Relaxed structures: Ge5SiN8

One point defect at a time was put into Ge5SiN8: N vacancy (next to 4 Ge); Ge vacancy (6-fold site). The perfect cell has 28 atoms. Its lattice was held, and the atoms relaxed.

Ge5SiN8 (R-3m), relaxed in LDA (SIESTA):
{"group": "R-3m", "cell": {"a": 5.762, "c": 14.084}, "sites": [["Ge", "6c", 0, 0, 0.3738], ["Ge", "9d", 0, 0.5, 0.5], ["N", "6c", 0, 0, 0.2409], ["N", "18h", 0.0287, 0.5143, 0.7489], ["Si", "3a", 0, 0, 0]]}

A neutral N vacancy (next to 4 Ge) in Ge5SiN8 (R-3m), 28-atom cell, relaxed in r2SCAN (VASP):
27
Lattice="2.8798 4.988 0 2.8798 -4.988 0 0 -3.3253 -9.3908" pbc="T T T"
Ge 2.88 -4.988 -8.849
N 2.88 -6.786 -8.238
N 1.323 -4.089 -8.238
N 4.437 -4.089 -8.238
Ge 1.436 -2.496 -7.019
Ge 4.324 -2.496 -7.019
Ge 2.88 0.005 -7.019
N 2.88 1.663 -5.994
N 2.88 -3.188 -5.872
N 1.559 -0.9 -5.872
N 4.201 -0.9 -5.872
Ge 2.88 -4.988 -5.25
Si 2.88 -1.663 -4.677
Ge 2.88 1.663 -4.1
N 1.564 -2.423 -3.545
N 4.196 -2.423 -3.545
N 2.88 -0.143 -3.545
N 2.88 -4.988 -3.405
Ge 2.88 -3.332 -2.34
Ge 1.434 -0.828 -2.34
Ge 4.326 -0.828 -2.34
N 2.88 -1.663 -1.312
N 1.313 0.758 -1.187
N 4.446 0.758 -1.187
N 2.88 3.472 -1.187
Ge 2.88 1.663 -0.442
Si 2.88 -4.988 -0.056

A neutral N vacancy (next to 4 Ge) in Ge5SiN8 (R-3m), 28-atom cell, relaxed in LDA (SIESTA):
27
Lattice="2.8809 4.9899 0 2.8809 -4.9899 0 0 -3.3266 -9.3892" pbc="T T T"
Ge 2.881 -4.99 -8.85
N 2.881 -6.791 -8.249
N 1.321 -4.089 -8.249
N 4.441 -4.089 -8.249
Ge 1.435 -2.498 -7.024
Ge 4.327 -2.498 -7.024
Ge 2.881 0.006 -7.024
N 2.881 1.663 -5.998
N 2.881 -3.183 -5.871
N 1.565 -0.903 -5.871
N 4.197 -0.903 -5.871
Ge 2.881 -4.99 -5.25
Si 2.881 -1.663 -4.681
Ge 2.881 1.663 -4.102
N 1.568 -2.422 -3.553
N 4.194 -2.422 -3.553
N 2.881 -0.147 -3.553
N 2.881 -4.99 -3.397
Ge 2.881 -3.332 -2.337
Ge 1.436 -0.829 -2.337
Ge 4.326 -0.829 -2.337
N 2.881 -1.663 -1.316
N 1.315 0.759 -1.17
N 4.447 0.759 -1.17
N 2.881 3.471 -1.17
Ge 2.881 1.663 -0.407
Si 2.881 -4.99 -0.053
